Relaxed structures: Mg3Zn5S7Se

In Mg3Zn5S7Se, one Zn atom in 15 (site 5 of 5) was replaced by Al or Cd. All runs used one cell of 48 atoms, in which the atoms and the lattice relaxed.

Al substituting for Zn (site 5 of 5) in Mg3Zn5S7Se (P3m1), 1 in 15, relaxed in r2SCAN (VASP):
{"group": "P31m", "cell": {"a": 6.793, "c": 25.441}, "sites": [["Al", "1a", 0, 0, 0.4998], ["Mg", "1a", 0, 0, 0.2537], ["Mg", "1a", 0, 0, 0.7462], ["Mg", "2b", "1/3", "2/3", 0.2547], ["Mg", "2b", "1/3", "2/3", 0.7442], ["Mg", "3c", 0, 0.6662, 0.8741], ["S", "1a", 0, 0, 0.158], ["S", "1a", 0, 0, 0.4102], ["S", "1a", 0, 0, 0.6496], ["S", "1a", 0, 0, 0.9065], ["S", "2b", "1/3", "2/3", 0.1587], ["S", "2b", "1/3", "2/3", 0.408], ["S", "2b", "1/3", "2/3", 0.6471], ["S", "2b", "1/3", "2/3", 0.9068], ["S", "3c", 0, 0.3218, 0.5274], ["S", "3c", 0, 0.6652, 0.7776], ["S", "3c", 0, 0.6682, 0.2881], ["Se", "3c", 0, 0.3333, 0.033], ["Zn", "1a", 0, 0, 0.9985], ["Zn", "2b", "1/3", "2/3", 0.4995], ["Zn", "2b", "1/3", "2/3", 0.9987], ["Zn", "3c", 0, 0.3303, 0.6214], ["Zn", "3c", 0, 0.3339, 0.1297], ["Zn", "3c", 0, 0.662, 0.3793]]}

Al substituting for Zn (site 5 of 5) in Mg3Zn5S7Se (P3m1), 1 in 15, relaxed in PBEsol (VASP):
{"group": "P31m", "cell": {"a": 6.764, "c": 25.386}, "sites": [["Al", "1a", 0, 0, 0.4999], ["Mg", "1a", 0, 0, 0.2536], ["Mg", "1a", 0, 0, 0.7455], ["Mg", "2b", "1/3", "2/3", 0.2546], ["Mg", "2b", "1/3", "2/3", 0.7437], ["Mg", "3c", 0, 0.6663, 0.8743], ["S", "1a", 0, 0, 0.1578], ["S", "1a", 0, 0, 0.4098], ["S", "1a", 0, 0, 0.6485], ["S", "1a", 0, 0, 0.9074], ["S", "2b", "1/3", "2/3", 0.1584], ["S", "2b", "1/3", "2/3", 0.4079], ["S", "2b", "1/3", "2/3", 0.6464], ["S", "2b", "1/3", "2/3", 0.9077], ["S", "3c", 0, 0.3252, 0.5273], ["S", "3c", 0, 0.6654, 0.7777], ["S", "3c", 0, 0.6682, 0.2887], ["Se", "3c", 0, 0.3333, 0.0334], ["Zn", "1a", 0, 0, 0.999], ["Zn", "2b", "1/3", "2/3", 0.499], ["Zn", "2b", "1/3", "2/3", 0.9991], ["Zn", "3c", 0, 0.3309, 0.6209], ["Zn", "3c", 0, 0.3338, 0.1299], ["Zn", "3c", 0, 0.6625, 0.3796]]}

Cd substituting for Zn (site 5 of 5) in Mg3Zn5S7Se (P3m1), 1 in 15, relaxed in r2SCAN (VASP):
{"group": "P31m", "cell": {"a": 6.788, "c": 25.598}, "sites": [["Cd", "1a", 0, 0, 0.5007], ["Mg", "1a", 0, 0, 0.2543], ["Mg", "1a", 0, 0, 0.7444], ["Mg", "2b", "1/3", "2/3", 0.2529], ["Mg", "2b", "1/3", "2/3", 0.747], ["Mg", "3c", 0, 0.6672, 0.8749], ["S", "1a", 0, 0, 0.1581], ["S", "1a", 0, 0, 0.4019], ["S", "1a", 0, 0, 0.6482], ["S", "1a", 0, 0, 0.908], ["S", "2b", "1/3", "2/3", 0.1572], ["S", "2b", "1/3", "2/3", 0.4072], ["S", "2b", "1/3", "2/3", 0.6515], ["S", "2b", "1/3", "2/3", 0.9077], ["S", "3c", 0, 0.3559, 0.5305], ["S", "3c", 0, 0.6646, 0.2857], ["S", "3c", 0, 0.6686, 0.7793], ["Se", "3c", 0, 0.3333, 0.033], ["Zn", "1a", 0, 0, 0.9989], ["Zn", "2b", "1/3", "2/3", 0.4989], ["Zn", "2b", "1/3", "2/3", 0.9989], ["Zn", "3c", 0, 0.3326, 0.129], ["Zn", "3c", 0, 0.3382, 0.6217], ["Zn", "3c", 0, 0.6636, 0.377]]}

Cd substituting for Zn (site 5 of 5) in Mg3Zn5S7Se (P3m1), 1 in 15, relaxed in PBEsol (VASP):
{"group": "P31m", "cell": {"a": 6.758, "c": 25.537}, "sites": [["Cd", "1a", 0, 0, 0.5006], ["Mg", "1a", 0, 0, 0.2545], ["Mg", "1a", 0, 0, 0.7437], ["Mg", "2b", "1/3", "2/3", 0.2528], ["Mg", "2b", "1/3", "2/3", 0.7464], ["Mg", "3c", 0, 0.6673, 0.875], ["S", "1a", 0, 0, 0.158], ["S", "1a", 0, 0, 0.4022], ["S", "1a", 0, 0, 0.6472], ["S", "1a", 0, 0, 0.9087], ["S", "2b", "1/3", "2/3", 0.157], ["S", "2b", "1/3", "2/3", 0.4073], ["S", "2b", "1/3", "2/3", 0.6507], ["S", "2b", "1/3", "2/3", 0.9083], ["S", "3c", 0, 0.3552, 0.5301], ["S", "3c", 0, 0.6645, 0.2865], ["S", "3c", 0, 0.6688, 0.7793], ["Se", "3c", 0, 0.3333, 0.0333], ["Zn", "1a", 0, 0, 0.9992], ["Zn", "2b", "1/3", "2/3", 0.4987], ["Zn", "2b", "1/3", "2/3", 0.999], ["Zn", "3c", 0, 0.3325, 0.1291], ["Zn", "3c", 0, 0.3382, 0.621], ["Zn", "3c", 0, 0.6637, 0.3775]]}
